Relaxed structures: NiFe

Films of NiFe with (110) faces were cut to different thicknesses. Each has the bulk's composition, and bare surfaces. Indices refer to the conventional cell of the ordered crystal (P4/mmm). On the cubic axes of the simpler crystal in which Fe and Ni aren't told apart, (110) is of the type {100}. The in-plane lattice was held at the bulk's, and all atoms relaxed.

The (110) surface of NiFe (P4/mmm), 3.5 Å film, spin-polarized, relaxed in PBEsol (GPAW):
4
Lattice="3.5419 0 0 0 3.5015 0 0 0 14.7485" pbc="T T F"
Fe 1.771 0 6.516
Ni 0 1.751 6.572
Ni 0 0 8.177
Fe 1.771 1.751 8.233

The (110) surface of NiFe (P4/mmm), 5.2 Å film, spin-polarized, relaxed in PBEsol (GPAW):
6
Lattice="3.5419 0 0 0 3.5015 0 0 0 16.497" pbc="T T F"
Fe 1.771 0 6.508
Ni 0 1.751 6.562
Ni 0 0 8.248
Fe 1.771 1.751 8.248
Ni 0 1.751 9.935
Fe 1.771 0 9.989

The (110) surface of NiFe (P4/mmm), 7.0 Å film, spin-polarized, relaxed in PBEsol (GPAW):
8
Lattice="3.5419 0 0 0 3.5015 0 0 0 18.2454" pbc="T T F"
Fe 1.771 0 6.484
Ni 0 1.751 6.555
Ni 0 0 8.243
Fe 1.771 1.751 8.232
Fe 1.771 0 10.013
Ni 0 1.751 10.003
Ni 0 0 11.691
Fe 1.771 1.751 11.761

The (110) surface of NiFe (P4/mmm), 8.7 Å film, spin-polarized, relaxed in PBEsol (GPAW):
10
Lattice="3.5419 0 0 0 3.5015 0 0 0 19.9939" pbc="T T F"
Fe 1.771 0 6.49
Ni 0 1.751 6.558
Ni 0 0 8.243
Fe 1.771 1.751 8.228
Fe 1.771 0 9.997
Ni 0 1.751 9.997
Ni 0 0 11.751
Fe 1.771 1.751 11.766
Ni 0 1.751 13.436
Fe 1.771 0 13.504
